NbW3S4Se4 (Imm2)

NbW3S4Se4 was built from TaW3S4Se4 (Imm2; itself made from WS2 by substitution) by replacing Ta by Nb.

Method
The DFT code relaxed the cell in r2SCAN+D3(BJ), with the DFT code's soft PAW datasets, plane waves to 500 eV, Gaussian smearing of 0.1 eV. A copy was also relaxed with the hybrid HSE06+D3(BJ) and rVV10.

Computing times, on virtual CPUs of a shared AMD EPYC server
Method | k-points | One run
r2SCAN+D3(BJ) | 9×9×9 | 2.9 min on 2 CPUs
rVV10 | 9×9×9 | 1.7 min on 2 CPUs
r2SCAN+SOC | 9×9×9 | 2.2 min on 8 CPUs
HSE06+D3(BJ) | 9×9×9 | 1.9 min on 16 CPUs
PBEsol+DMFT (w2dynamics) | 10×10×10 | not given
One run is the wall time to compute the 12-atom cell from scratch, at fixed geometry with those k-points, plus any analysis of its bands, orbitals and charges, which differs between methods. DMFT's k-points and times are for primitive cells, which can have fewer atoms, and one run covers its bands and all the iterations of its loop.

The formation energy's elemental references include the S8 molecule. HSE06+D3(BJ): In tests on layered crystals, this functional made a layer's own lattice about 1% too small, and put the layers about 3% too close. HSE06+D3(BJ) tends to make a metal's bands too wide and its moments too large, so a GGA is often nearer to measurement. The density of states is a broadened average over interpolated bands, and can be 20% or more from the value at the Fermi level itself.

Properties
Method | Formation energy (eV/atom) | Volume per atom (Å³) | Density of states within 0.4 eV of E_F (states/eV per atom)
r2SCAN+D3(BJ) | −0.875 | 19.61 | 0.29
HSE06+D3(BJ) | −0.882 | 18.18 | 0.21
rVV10 | −0.743 | 20.38 | 0.34

It has no band gap in r2SCAN+D3(BJ), and the states at the Fermi level are mainly W d and Nb d. It has none in HSE06+D3(BJ) either. Dynamical mean-field theory (PBEsol+DMFT in w2dynamics; U = 3 eV and J = 0.48 eV on Nb d; a static U of 3 eV on S p and 3 eV on Se p) describes the paramagnet at 600 K. Such results depend on U and J, and some true Mott insulators stay metals. The paramagnet is a Fermi liquid. It has a mass enhancement of 1.0 and no large unscreened d moment.

Structure
The crystal is orthorhombic (Imm2). Its primitive cell in extended XYZ format, in Å:
12
Lattice="0 -3.2729 0 -5.6653 0 0 -2.8327 1.6364 -12.6917" pbc="T T T"
S -4.762 -1.636 -7.844
S -1.929 0 -4.848
S -3.773 0 -11.139
S -0.94 -1.636 -1.553
Se -4.763 -1.636 -4.651
Se -6.532 -1.636 -11.006
Se -3.699 0 -1.686
Se -1.931 0 -8.041
Nb -4.724 -1.636 0
W -3.818 0 -6.343
W -1.8 0 0
W -6.651 -1.636 -6.349